Relaxed structures from a DFT study of interstitial Mg in ZnTe (F-43m)

They can include metastable forms and reference structures, such as a clean host or a free molecule. Learned potentials proposed many of the starting structures, and made any amorphous part.

A periodic cell (MgTe27Zn27, charge +2), relaxed in r2SCAN+rVV10:
55
Lattice="9.1221 0 -9.1221 0 9.1221 -9.1221 9.1221 9.1221 0" pbc="T T T"
Te 10.635 10.623 -16.735
Te 13.673 13.67 -16.73
Te 16.726 16.719 -16.73
Te 10.648 7.589 -13.678
Te 7.594 10.645 -13.68
Te 13.68 10.63 -13.684
Te 10.638 13.672 -13.694
Mg 13.68 13.691 -13.679
Te 16.727 13.675 -13.676
Te 13.682 16.723 -13.684
Zn 9.13 9.131 -12.211
Zn 6.187 6.197 -12.058
Zn 12.066 12.073 -12.06
Te 10.65 4.56 -10.652
Te 13.677 7.588 -10.65
Te 4.567 10.645 -10.653
Te 7.595 13.674 -10.651
Te 7.661 7.655 -10.583
Te 10.6 10.594 -10.599
Te 16.73 10.624 -10.635
Te 13.691 13.677 -10.636
Te 10.638 16.719 -10.641
Zn 6.119 3.007 -9.101
Zn 9.124 6.028 -9.122
Zn 3.01 6.116 -9.1
Zn 6.034 9.13 -9.116
Zn 12.213 9.129 -9.126
Zn 9.124 12.212 -9.121
Zn 9.122 18.234 -9.124
Te 10.586 7.65 -7.661
Te 7.595 4.561 -7.594
Te 4.567 7.589 -7.596
Te 7.644 10.594 -7.647
Te 13.679 10.646 -7.594
Te 10.65 13.675 -7.593
Zn 12.061 6.19 -6.187
Zn 6.18 12.067 -6.175
Zn 6.117 0.022 -6.116
Zn 9.105 3.004 -6.119
Zn 3.05 3.055 -6.073
Zn 0.02 6.115 -6.112
Zn 6.073 6.077 -6.07
Zn 3.01 9.102 -6.113
Zn 9.12 9.129 -6.035
Te 4.561 4.557 -4.563
Te 7.597 7.589 -4.567
Te 10.649 10.647 -4.567
Zn 3.052 6.076 -3.051
Zn 3.006 0.024 -3.007
Zn 0.019 3.006 -3.004
Zn 6.075 3.055 -3.05
Zn 9.104 6.113 -3.011
Zn 6.113 9.101 -3.01
Zn 3.005 3.004 -0.021
Zn 6.111 6.11 -0.02

A periodic cell (MgTe27Zn27), relaxed in r2SCAN+rVV10:
55
Lattice="9.1221 0 -9.1221 0 9.1221 -9.1221 9.1221 9.1221 0" pbc="T T T"
Te 10.64 10.681 -16.702
Te 13.715 13.706 -16.701
Te 16.738 16.76 -16.69
Zn 12.152 9.159 -15.186
Te 16.856 13.662 -13.755
Te 10.647 7.633 -13.665
Te 7.597 10.67 -13.658
Te 13.694 10.673 -13.654
Mg 13.636 13.582 -13.686
Te 13.644 16.868 -13.695
Te 10.64 13.7 -13.637
Zn 15.103 15.099 -12.255
Zn 9.036 9.066 -12.171
Zn 12.16 6.117 -12.144
Zn 15.232 9.152 -12.105
Zn 12.036 12.057 -11.976
Te 7.493 7.499 -10.724
Te 10.644 4.585 -10.623
Te 13.68 7.627 -10.619
Te 10.518 10.545 -10.572
Te 4.56 10.673 -10.612
Te 16.73 10.701 -10.619
Te 7.596 13.712 -10.626
Te 10.647 16.765 -10.609
Te 13.582 13.664 -10.497
Zn 9.059 6.087 -9.157
Zn 6.048 9.069 -9.178
Zn 9.113 0.047 -9.104
Zn 6.052 3.055 -9.074
Zn 12.165 3.08 -9.097
Zn 15.237 6.144 -9.107
Zn 12.157 9.132 -9.09
Zn 9.108 12.201 -9.106
Zn 2.986 6.113 -9.041
Te 7.65 10.544 -7.694
Te 7.588 4.584 -7.578
Te 4.549 7.633 -7.574
Te 10.577 7.614 -7.635
Te 13.659 10.646 -7.591
Te 10.636 13.675 -7.586
Zn 6.249 12.069 -6.18
Zn 6.079 0.074 -6.079
Zn 3.036 3.057 -6.062
Zn 9.111 3.072 -6.058
Zn 0.066 6.111 -6.104
Zn 6.066 6.113 -6.057
Zn 12.117 6.212 -6.114
Zn 9.125 9.13 -6.051
Te 10.636 10.644 -4.56
Te 4.548 4.578 -4.543
Te 7.594 7.622 -4.535
Zn 3.022 0.08 -3.015
Zn 0.041 3.057 -3.044
Zn 6.072 3.075 -3.019
Zn 9.117 6.137 -2.986

A periodic cell (MgTe27Zn27, atomic moments summing to 1 μB), relaxed in r2SCAN+rVV10:
55
Lattice="9.1221 0 -9.1221 0 9.1221 -9.1221 9.1221 9.1221 0" pbc="T T T"
Te 13.763 13.688 -16.791
Te 10.644 10.673 -16.722
Te 16.735 16.736 -16.736
Zn 12.145 9.136 -15.221
Te 10.646 7.608 -13.685
Te 7.603 10.641 -13.681
Te 13.684 10.66 -13.682
Mg 13.667 13.647 -13.7
Te 16.802 13.667 -13.746
Te 13.678 16.83 -13.688
Te 10.574 13.686 -13.604
Zn 12.171 6.098 -12.167
Zn 9.088 9.095 -12.187
Zn 15.198 15.21 -12.168
Zn 15.228 9.14 -12.138
Zn 12.037 12.075 -12.033
Te 7.582 7.559 -10.663
Te 13.69 7.61 -10.652
Te 10.65 4.566 -10.643
Te 4.563 10.64 -10.64
Te 10.582 10.551 -10.587
Te 16.734 10.672 -10.635
Te 7.6 13.666 -10.644
Te 13.621 13.668 -10.565
Te 10.63 16.735 -10.632
Zn 6.059 9.095 -9.155
Zn 9.127 0.027 -9.118
Zn 6.077 3.041 -9.099
Zn 2.992 6.102 -9.083
Zn 9.115 6.068 -9.129
Zn 12.187 9.099 -9.096
Zn 9.122 12.179 -9.124
Te 7.661 10.551 -7.663
Te 7.601 4.566 -7.595
Te 4.56 7.608 -7.598
Te 10.641 7.574 -7.602
Te 13.679 10.639 -7.602
Te 10.644 13.664 -7.601
Zn 6.213 12.075 -6.21
Zn 6.106 0.032 -6.108
Zn 3.046 3.05 -6.078
Zn 9.114 3.05 -6.063
Zn 0.04 6.101 -6.13
Zn 6.079 6.098 -6.073
Zn 12.142 6.11 -6.102
Zn 9.149 9.1 -6.056
Te 4.563 4.56 -4.559
Te 7.593 7.61 -4.554
Te 10.646 10.64 -4.566
Zn 3.014 0.032 -3.017
Zn 0.025 3.041 -3.048
Zn 6.082 3.046 -3.039
Zn 9.068 6.099 -2.991
Zn 6.131 6.101 -0.053
Zn 3.058 3.051 -0.007

A periodic cell (MgTe27Zn27, charge -2), relaxed in r2SCAN+rVV10:
55
Lattice="9.1221 0 -9.1221 0 9.1221 -9.1221 9.1221 9.1221 0" pbc="T T T"
Te 13.844 13.717 -16.843
Te 16.739 16.756 -16.767
Te 10.664 10.72 -16.699
Zn 12.168 9.172 -15.2
Zn 9.135 12.207 -15.127
Zn 12.238 15.162 -15.132
Te 16.873 13.671 -13.803
Te 10.653 7.622 -13.702
Te 7.615 10.637 -13.688
Te 13.695 10.712 -13.676
Mg 13.67 13.606 -13.698
Te 13.701 16.93 -13.665
Te 10.526 13.716 -13.523
Zn 15.117 15.117 -12.253
Zn 12.165 6.107 -12.169
Zn 9.047 9.046 -12.181
Zn 15.206 9.183 -12.16
Zn 6.071 12.131 -12.167
Zn 11.997 12.073 -12.002
Te 7.554 7.473 -10.693
Te 13.687 7.65 -10.665
Te 10.672 4.564 -10.637
Te 10.554 10.497 -10.569
Te 4.555 10.63 -10.624
Te 16.728 10.712 -10.639
Te 7.597 13.633 -10.643
Te 10.595 16.753 -10.632
Te 13.564 13.674 -10.495
Zn 6.067 9.044 -9.195
Zn 9.137 0.076 -9.11
Zn 6.048 3.071 -9.097
Zn 9.13 6.077 -9.114
Zn 12.166 9.074 -9.062
Zn 9.116 12.141 -9.13
Zn 3.114 12.204 -9.107
Zn 12.073 15.235 -9.072
Te 7.68 10.494 -7.69
Te 7.606 4.564 -7.573
Te 10.693 7.51 -7.551
Te 4.543 7.621 -7.592
Te 13.684 10.638 -7.605
Te 10.637 13.647 -7.609
Zn 6.247 12.077 -6.253
Zn 9.176 15.233 -6.17
Zn 6.1 0.041 -6.109
Zn 6.076 6.107 -6.079
Zn 9.184 9.073 -6.075
Zn 12.164 12.158 -6.083
Te 4.563 4.554 -4.559
Te 7.578 7.649 -4.556
Te 10.642 10.64 -4.561
Zn 0.027 3.071 -3.075
Zn 3.01 0.039 -3.022
Zn 8.993 6.101 -2.99
Zn 6.135 6.109 -0.124

A periodic cell (MgTe27Zn27, charge -1, atomic moments summing to 0.5 μB), relaxed in r2SCAN+rVV10:
55
Lattice="9.1221 0 -9.1221 0 9.1221 -9.1221 9.1221 9.1221 0" pbc="T T T"
Zn 12.209 12.231 -18.21
Te 13.829 13.713 -16.791
Te 10.655 10.728 -16.68
Te 16.748 16.774 -16.717
Zn 12.174 9.198 -15.177
Zn 9.127 12.225 -15.123
Mg 13.569 13.612 -13.774
Te 16.908 13.651 -13.801
Te 10.661 7.646 -13.679
Te 7.601 10.668 -13.663
Te 13.64 16.958 -13.705
Te 13.691 10.742 -13.644
Te 10.555 13.72 -13.524
Zn 15.013 15.035 -12.334
Zn 9.02 9.049 -12.167
Zn 12.161 6.123 -12.144
Zn 15.231 9.2 -12.108
Zn 12.002 12.098 -11.928
Te 7.459 7.444 -10.772
Te 10.656 4.58 -10.624
Te 13.695 7.64 -10.637
Te 10.522 10.505 -10.56
Te 4.545 10.663 -10.61
Te 16.735 10.73 -10.613
Te 7.592 13.663 -10.628
Te 10.622 16.767 -10.592
Te 13.546 13.657 -10.438
Zn 9.048 6.104 -9.162
Zn 6.058 9.036 -9.211
Zn 9.137 0.08 -9.088
Zn 6.048 3.079 -9.061
Zn 12.164 9.107 -9.063
Zn 9.104 12.17 -9.094
Zn 2.966 6.111 -9.029
Te 7.659 10.485 -7.69
Te 7.592 4.585 -7.552
Te 4.543 7.635 -7.567
Te 10.609 7.556 -7.617
Te 13.671 10.648 -7.595
Te 10.624 13.664 -7.587
Zn 6.293 12.088 -6.218
Zn 6.09 0.079 -6.084
Zn 3.024 3.049 -6.068
Zn 0.07 6.125 -6.125
Zn 12.159 6.152 -6.077
Zn 9.161 9.086 -6.051
Zn 6.059 6.117 -6.047
Te 10.635 10.637 -4.553
Te 4.536 4.564 -4.545
Te 7.576 7.632 -4.522
Zn 0.045 3.073 -3.068
Zn 3.014 0.07 -3.003
Zn 6.056 3.055 -3.02
Zn 9.05 6.125 -2.936
Zn 6.162 6.129 -0.045

A periodic cell (MgTe27Zn27, charge +1, atomic moments summing to 0.4 μB), relaxed in r2SCAN+rVV10:
55
Lattice="9.1221 0 -9.1221 0 9.1221 -9.1221 9.1221 9.1221 0" pbc="T T T"
Te 10.631 10.656 -16.713
Te 13.685 13.693 -16.731
Te 16.726 16.742 -16.706
Zn 12.135 9.132 -15.204
Te 10.639 7.613 -13.666
Te 13.673 10.646 -13.665
Te 7.586 10.664 -13.666
Mg 13.649 13.645 -13.69
Te 10.613 13.692 -13.659
Te 16.752 13.678 -13.691
Te 13.666 16.773 -13.68
Zn 12.162 6.103 -12.15
Zn 9.088 9.119 -12.19
Zn 9.135 3.038 -12.134
Zn 6.103 6.126 -12.109
Zn 15.222 9.133 -12.119
Zn 12.043 12.077 -12.032
Te 10.637 4.58 -10.632
Te 7.592 7.613 -10.625
Te 13.675 7.615 -10.631
Te 10.561 10.582 -10.577
Te 4.554 10.664 -10.634
Te 16.723 10.66 -10.618
Te 7.588 13.7 -10.631
Te 13.646 13.677 -10.587
Te 10.638 16.741 -10.617
Zn 9.116 0.022 -9.105
Zn 6.084 3.037 -9.084
Zn 12.137 3.043 -9.12
Zn 3.004 6.111 -9.07
Zn 9.095 6.062 -9.124
Zn 15.228 6.13 -9.123
Zn 6.03 9.122 -9.129
Zn 12.186 9.137 -9.103
Zn 9.112 12.212 -9.105
Te 7.642 10.586 -7.653
Te 7.586 4.58 -7.582
Te 4.553 7.615 -7.579
Te 10.581 7.646 -7.638
Te 13.666 10.656 -7.582
Te 10.638 13.686 -7.575
Zn 6.184 12.08 -6.173
Zn 6.093 0.046 -6.09
Zn 9.101 3.043 -6.084
Zn 3.041 3.065 -6.056
Zn 0.021 6.112 -6.089
Zn 6.068 6.104 -6.057
Zn 12.076 6.192 -6.148
Zn 9.119 9.141 -6.032
Te 4.553 4.58 -4.545
Te 7.589 7.615 -4.544
Te 10.64 10.658 -4.55
Zn 3.012 0.044 -3.008
Zn 6.07 3.074 -3.028
Zn 9.097 6.13 -2.992

A periodic cell (MgTe27Zn27, charge +2), relaxed in r2SCAN+rVV10:
55
Lattice="9.1221 0 -9.1221 0 9.1221 -9.1221 9.1221 9.1221 0" pbc="T T T"
Te 10.687 10.633 -16.72
Te 13.697 13.665 -16.736
Te 16.721 16.678 -16.726
Zn 9.143 6.084 -15.183
Zn 12.164 9.1 -15.172
Te 10.583 13.612 -13.75
Te 10.648 7.586 -13.675
Te 13.698 10.628 -13.695
Te 16.732 13.667 -13.698
Te 13.731 16.769 -13.735
Te 7.604 10.633 -13.638
Zn 9.141 3.065 -12.166
Zn 6.184 6.09 -12.162
Zn 9.151 9.1 -12.16
Zn 12.169 12.066 -12.156
Mg 12.156 15.197 -12.159
Te 10.647 4.558 -10.651
Te 13.674 7.584 -10.651
Te 16.717 10.633 -10.687
Te 7.614 7.616 -10.625
Te 10.63 10.629 -10.629
Te 4.582 10.653 -10.624
Te 13.746 13.621 -10.58
Te 7.598 13.667 -10.63
Te 10.591 16.775 -10.59
Zn 9.149 6.085 -9.15
Zn 6.094 9.137 -9.11
Zn 12.163 9.098 -9.149
Zn 9.12 12.163 -9.114
Zn 8.998 0.125 -8.999
Zn 6.201 2.922 -9
Zn 3.045 6.093 -9.015
Te 7.601 4.604 -7.602
Te 4.582 7.619 -7.585
Te 10.625 7.614 -7.616
Te 7.603 10.646 -7.6
Te 13.637 10.633 -7.606
Te 10.63 13.669 -7.593
Zn 6.2 0.123 -6.201
Zn 9.001 2.923 -6.199
Zn 12.165 6.086 -6.188
Zn 3.039 3.068 -6.062
Zn 6.059 6.086 -6.051
Zn 9.115 9.134 -6.09
Zn 6.087 12.162 -6.085
Te 4.556 4.558 -4.556
Te 7.594 7.614 -4.577
Te 10.624 10.653 -4.581
Zn 3.044 0.116 -3.042
Zn 6.065 3.069 -3.036
Zn 3.041 6.077 -3.042
Zn 9.031 6.084 -3.044
Zn 6.056 9.096 -3.041
Zn 3.043 3.066 -0.021
Zn 6.063 6.082 -0.025

A periodic cell (MgTe27Zn27), relaxed in r2SCAN+rVV10:
55
Lattice="9.1221 0 -9.1221 0 9.1221 -9.1221 9.1221 9.1221 0" pbc="T T T"
Zn 9.089 9.132 -18.19
Mg 12.166 12.135 -18.199
Te 13.74 13.762 -16.658
Te 16.709 16.739 -16.671
Te 10.544 10.607 -16.547
Zn 9.136 6.129 -15.164
Zn 15.234 12.224 -15.161
Zn 12.178 9.151 -15.133
Te 13.699 10.698 -13.66
Te 10.661 13.736 -13.659
Te 13.724 16.738 -13.686
Te 10.653 7.637 -13.646
Te 7.617 10.682 -13.643
Te 16.743 13.728 -13.648
Zn 3.081 9.119 -12.181
Zn 9.14 3.11 -12.131
Zn 6.111 6.135 -12.133
Zn 12.193 6.168 -12.147
Zn 9.148 9.175 -12.13
Zn 15.198 9.172 -12.141
Zn 12.176 12.22 -12.135
Te 4.702 10.606 -10.71
Te 10.619 4.729 -10.649
Te 7.626 7.645 -10.618
Te 13.701 7.65 -10.609
Te 10.661 10.691 -10.613
Te 16.666 10.693 -10.594
Te 7.615 13.73 -10.607
Te 13.698 13.736 -10.621
Te 10.652 16.698 -10.615
Zn 6.064 3.121 -9.068
Zn 3.077 6.117 -9.075
Zn 15.217 6.136 -9.096
Zn 9.121 6.174 -9.08
Zn 6.134 9.154 -9.09
Zn 12.179 9.177 -9.093
Zn 9.143 12.217 -9.091
Te 7.613 4.619 -7.567
Te 4.575 7.663 -7.572
Te 10.664 7.65 -7.569
Te 7.614 10.696 -7.57
Te 13.696 10.691 -7.576
Te 10.655 13.735 -7.572
Zn 6.098 0.061 -6.052
Zn 3.087 3.12 -6.082
Zn 6.095 6.148 -6.052
Zn 12.179 6.132 -6.06
Zn 9.132 9.171 -6.068
Zn 9.091 3.116 -5.998
Te 10.681 10.691 -4.604
Te 4.586 4.616 -4.53
Te 7.617 7.658 -4.53
Zn 6.138 3.107 -3.036
Zn 9.118 6.109 -3.029
Zn 1.495 1.505 -1.539

A periodic cell (MgTe27Zn27, charge -1, atomic moments summing to 0.4 μB), relaxed in r2SCAN+rVV10:
55
Lattice="9.1221 0 -9.1221 0 9.1221 -9.1221 9.1221 9.1221 0" pbc="T T T"
Te 10.667 10.685 -16.735
Te 13.728 13.709 -16.718
Te 16.762 16.735 -16.723
Zn 6.157 9.124 -15.124
Zn 9.174 12.075 -15.076
Te 10.786 7.574 -13.791
Te 13.568 16.77 -13.755
Te 13.723 10.663 -13.677
Te 10.688 13.695 -13.665
Te 16.726 13.772 -13.748
Te 7.765 10.477 -13.538
Zn 15.102 15.266 -12.309
Zn 6.175 12.081 -12.143
Zn 12.212 12.183 -12.141
Zn 9.154 15.23 -12.148
Zn 9.381 8.877 -11.969
Zn 8.541 3.847 -11.427
Te 11.06 4.296 -11.014
Te 7.245 7.805 -10.652
Te 13.725 7.623 -10.65
Te 4.554 10.636 -10.64
Te 16.727 10.639 -10.575
Te 10.725 10.671 -10.59
Te 7.639 13.676 -10.642
Te 13.743 13.676 -10.586
Te 10.686 16.74 -10.641
Mg 9.829 6.615 -10.317
Zn 7.474 5.24 -9.891
Zn 3.066 6.103 -9.115
Zn 0.044 9.131 -9.118
Zn 3.115 12.193 -9.079
Zn 9.158 12.183 -9.103
Zn 6.124 15.227 -9.136
Zn 6.062 2.913 -8.953
Zn 12.151 9.066 -9.046
Zn 5.945 9.265 -8.97
Te 10.526 7.464 -7.743
Te 4.577 7.587 -7.555
Te 7.636 10.658 -7.576
Te 10.717 13.654 -7.595
Te 13.646 10.549 -7.498
Te 7.58 4.471 -7.406
Zn 12.116 6.111 -6.175
Zn 0.076 6.094 -6.14
Zn 9.242 9.104 -6.133
Zn 3.094 9.181 -6.13
Zn 6.125 12.19 -6.07
Zn 3.015 2.967 -5.979
Zn 6.144 6.122 -6.032
Te 4.726 4.479 -4.622
Te 7.662 7.641 -4.551
Te 10.505 10.68 -4.554
Zn 3.291 6.108 -3.207
Zn 12.091 9.228 -3.12
Zn 6.141 9.16 -3.029

A periodic cell (MgTe27Zn27, charge -2), relaxed in r2SCAN+rVV10:
55
Lattice="9.1221 0 -9.1221 0 9.1221 -9.1221 9.1221 9.1221 0" pbc="T T T"
Te 10.673 10.682 -16.736
Te 13.715 13.755 -16.728
Te 16.738 16.782 -16.717
Zn 9.093 12.079 -15.1
Te 10.742 7.607 -13.765
Te 16.734 13.799 -13.774
Te 13.614 16.892 -13.771
Te 13.74 10.691 -13.708
Te 10.665 13.718 -13.723
Te 7.778 10.481 -13.569
Zn 15.16 15.41 -12.382
Zn 6.229 12.096 -12.253
Zn 12.136 12.15 -12.208
Zn 8.604 3.778 -11.48
Zn 10.354 7.9 -11.075
Te 11.019 4.415 -10.818
Te 10.542 10.725 -10.772
Te 13.748 7.597 -10.717
Te 7.458 7.78 -10.7
Te 4.631 10.656 -10.666
Te 7.619 13.709 -10.668
Te 13.626 13.714 -10.662
Te 10.675 16.778 -10.676
Te 16.72 10.613 -10.601
Zn 7.123 5.125 -10.255
Mg 9.413 6.09 -9.358
Zn 11.955 9.019 -9.316
Zn 9.166 12.216 -9.15
Zn 3.032 6.151 -9.12
Zn 0.034 9.134 -9.116
Zn 6.049 9.182 -9.077
Zn 3.171 12.127 -9.091
Zn 15.145 12.052 -9.027
Te 13.545 10.543 -7.675
Te 4.587 7.618 -7.592
Te 7.641 10.678 -7.602
Te 10.685 13.698 -7.627
Te 7.623 4.53 -7.535
Te 10.6 7.676 -7.478
Zn 6.139 0.207 -6.085
Zn 0.076 6.148 -6.141
Zn 6.149 6.117 -6.079
Zn 12.167 6.158 -6.096
Zn 3.083 9.164 -6.103
Zn 12.15 12.101 -6.082
Zn 6.136 12.232 -6.116
Zn 9.204 9.264 -5.968
Te 4.711 4.47 -4.675
Te 7.642 7.65 -4.563
Te 10.544 10.849 -4.47
Zn 3.234 6.075 -3.249
Zn 2.982 0.175 -3.108
Zn 6.124 9.15 -3.051
Zn 9.151 6.114 -3.047
Zn 6.139 6.146 -0.03

A periodic cell (MgTe27Zn27, charge +1, atomic moments summing to 0.6 μB), relaxed in r2SCAN+rVV10:
55
Lattice="9.1221 0 -9.1221 0 9.1221 -9.1221 9.1221 9.1221 0" pbc="T T T"
Zn 9.063 9.104 -18.166
Mg 12.252 12.254 -18.131
Te 16.712 16.74 -16.661
Te 10.585 10.621 -16.621
Te 13.802 13.831 -16.589
Zn 9.164 6.133 -15.169
Zn 15.242 12.19 -15.15
Zn 12.19 9.142 -15.143
Te 13.691 10.694 -13.656
Te 10.657 13.723 -13.656
Te 16.725 13.752 -13.668
Te 13.732 16.738 -13.683
Te 10.655 7.646 -13.642
Te 7.62 10.683 -13.644
Zn 9.088 3.135 -12.183
Zn 12.197 6.156 -12.154
Zn 15.193 9.15 -12.161
Zn 12.226 18.22 -12.21
Zn 6.104 6.134 -12.107
Zn 9.146 9.181 -12.125
Zn 12.172 12.215 -12.128
Te 10.613 4.667 -10.654
Te 4.64 10.621 -10.68
Te 7.626 7.648 -10.614
Te 13.693 7.651 -10.61
Te 10.658 10.691 -10.613
Te 16.697 10.68 -10.613
Te 7.614 13.722 -10.613
Te 13.694 13.727 -10.617
Te 10.648 16.728 -10.621
Zn 6.075 3.123 -9.063
Zn 3.084 6.118 -9.066
Zn 9.111 6.156 -9.072
Zn 15.235 6.152 -9.12
Zn 6.122 9.142 -9.079
Zn 12.176 9.185 -9.097
Zn 9.145 12.215 -9.098
Te 7.615 4.612 -7.565
Te 4.579 7.649 -7.567
Te 10.66 7.651 -7.58
Te 7.614 10.693 -7.581
Te 13.695 10.69 -7.576
Te 10.656 13.728 -7.577
Zn 6.098 0.079 -6.051
Zn 3.088 3.124 -6.073
Zn 6.094 6.133 -6.053
Zn 9.11 9.15 -6.078
Zn 9.099 3.107 -6.018
Zn 12.148 6.152 -6.036
Te 10.659 10.68 -4.574
Te 4.582 4.612 -4.53
Te 7.609 7.645 -4.54
Zn 6.121 3.106 -3.041
Zn 9.105 6.107 -3.042
Zn 1.49 1.502 -1.544

A periodic cell (MgTe64Zn64, charge +2), relaxed in r2SCAN+rVV10:
129
Lattice="-12.1628 0 12.1628 0 12.1628 12.1628 -12.1628 12.1628 0" pbc="T T T"
Zn -0.02 0.018 0.019
Zn -3.025 3.023 0.018
Zn -6.043 6.043 0.029
Zn -9.162 9.162 0.03
Zn -3.025 0.016 3.025
Zn -6.065 3.042 3.043
Zn -0.018 3.023 3.025
Zn -3.043 6.062 3.043
Zn -12.16 9.135 3.042
Zn -9.137 12.159 3.042
Zn -9.118 6.087 3.054
Zn -6.087 9.118 3.054
Te -4.566 4.563 4.567
Te -7.601 7.6 4.564
Te -10.638 10.634 4.564
Te -13.683 13.68 4.562
Zn -6.043 0.03 6.042
Zn -0.03 6.042 6.042
Zn -15.175 9.161 6.044
Zn -9.16 15.174 6.045
Zn -3.043 3.042 6.064
Zn -9.119 3.055 6.087
Zn -12.149 6.086 6.086
Zn -6.084 6.085 6.084
Zn -9.121 9.12 6.082
Zn -3.055 9.118 6.086
Zn -6.086 12.149 6.086
Zn -12.16 12.159 6.064
Te -7.601 4.562 7.602
Te -10.638 7.6 7.603
Te -4.563 7.6 7.602
Te -13.677 10.637 7.603
Te -7.601 10.636 7.602
Te -16.727 13.687 7.602
Te -10.641 13.674 7.601
Te -13.69 16.724 7.6
Zn -12.16 3.041 9.137
Zn -6.087 3.055 9.118
Zn -9.12 6.082 9.119
Zn -3.054 6.087 9.117
Zn -12.151 9.117 9.117
Zn -6.082 9.12 9.12
Zn -15.175 12.192 9.095
Zn -9.118 12.151 9.117
Zn -3.042 12.158 9.137
Zn -12.192 15.177 9.092
Zn -9.165 0.031 9.163
Zn -15.176 6.043 9.162
Zn -18.127 9.239 9.234
Zn -0.03 9.161 9.161
Zn -6.046 15.175 9.159
Zn -9.233 18.133 9.233
Te -10.637 4.561 10.637
Te -13.677 7.598 10.642
Te -7.602 7.6 10.639
Te -10.639 10.636 10.638
Te -4.563 10.634 10.639
Te -19.764 13.685 10.64
Te -7.6 13.674 10.641
Te -16.727 16.725 10.639
Te -13.687 19.761 10.638
Te -16.657 10.699 10.707
Te -13.683 13.683 10.651
Te -10.697 16.657 10.699
Zn -6.087 6.085 12.148
Zn -9.119 9.116 12.149
Zn -9.138 3.041 12.159
Zn -12.16 6.062 12.158
Zn -15.174 9.092 12.194
Zn -3.042 9.134 12.159
Zn -18.27 12.19 12.19
Zn -12.154 12.157 12.153
Zn -6.064 12.158 12.159
Zn -15.211 15.214 12.158
Zn -9.092 15.177 12.191
Zn -12.186 18.268 12.186
Te -13.683 4.558 13.683
Te -16.725 7.597 13.691
Te -10.643 7.598 13.676
Te -19.763 10.637 13.689
Te -7.603 10.637 13.677
Te -13.684 10.651 13.683
Te -22.805 13.681 13.684
Te -16.717 13.682 13.683
Te -10.651 13.684 13.683
Te -4.562 13.68 13.683
Te -19.766 16.723 13.677
Te -13.682 16.718 13.683
Te -7.599 16.724 13.691
Te -16.729 19.761 13.677
Te -10.638 19.761 13.688
Te -13.684 22.801 13.684
Zn -9.163 6.042 15.174
Zn -12.195 9.092 15.172
Zn -6.046 9.159 15.174
Zn -15.213 12.159 15.212
Zn -9.095 12.192 15.173
Zn -18.275 15.177 15.177
Zn -12.159 15.214 15.211
Zn -15.179 18.273 15.178
Te -13.691 7.598 16.725
Te -16.727 10.637 16.727
Te -10.707 10.7 16.655
Te -19.766 13.673 16.727
Te -13.683 13.682 16.718
Te -7.602 13.687 16.727
Te -22.815 16.711 16.715
Te -16.666 16.659 16.666
Te -10.639 16.725 16.728
Te -19.768 19.759 16.727
Te -13.677 19.762 16.729
Te -16.715 22.812 16.715
Zn -9.236 9.238 18.125
Zn -18.13 18.133 18.131
Zn -12.19 12.189 18.268
Zn -15.178 15.177 18.274
Te -13.688 10.636 19.763
Te -16.726 13.674 19.767
Te -10.64 13.686 19.763
Te -19.764 16.725 19.764
Te -13.677 16.723 19.767
Te -22.8 19.761 19.761
Mg -19.765 19.766 19.765
Te -16.727 19.76 19.767
Te -19.766 22.799 19.765
Te -13.684 13.681 22.805
Te -16.714 16.711 22.816
Te -19.761 19.762 22.801
Te -22.817 22.814 22.817
